WPd2NiSi2 (P3m1)

This crystal was modelled from RuPd2NiSi2 (P3m1; itself made from Ni2Si by substitution) by replacing Ru by W.

How was it computed?
We optimised the atoms and lattice with plane-wave PBEsol in VASP, keeping the symmetry. For comparison we relaxed it with the machine-learned potential PET-OMat-S.

Computing times, on virtual CPUs of a shared server
Method | k-points | One run
PBEsol (VASP) | 10×10×7 | 78 s on 1 CPU
r2SCAN (VASP) | 10×10×7 | 5.2 min on 1 CPU
PET-OMat-S | n/a | under 1 s on 1 CPU
One run is the wall time to compute the 6-atom cell from scratch, at fixed geometry with those k-points, plus any analysis of its bands, orbitals and charges, which differs between methods.

A machine-learned potential finds that this structure, once disturbed, distorts and gains at least 78 meV per atom. The density of states is a broadened average over interpolated bands, and can be 20% or more from the value at the Fermi level itself. The properties listed below are for a state with no moment on Ni.

Where are the atoms?
The crystal is trigonal (P3m1). Its primitive cell in extended XYZ format, in Å:
6
Lattice="4.2181 0 0 -2.1091 3.653 0 0 0 5.175" pbc="T T T"
Si 0 0 0.955
Si 2.109 1.218 4.092
Ni 0 2.435 2.695
W 0 0 3.489
Pd 2.109 1.218 1.609
Pd 0 2.435 0.099

What is known of its stability?
At 0 K, PET-OMat-S finds a vibration that is very soft or unstable.

What does the calculation predict?
Formation energy (eV/atom): PBEsol gives −0.289, PET-OMat-S gives −0.222
Volume per atom (Å³): PBEsol gives 13.29, PET-OMat-S gives 13.71
Bulk modulus (GPa): PET-OMat-S gives 181
Density of states at E_F (states/eV per atom): PBEsol gives 0.64

It has no band gap in PBEsol, and the states at the Fermi level are mainly Ni d, W d and Pd d.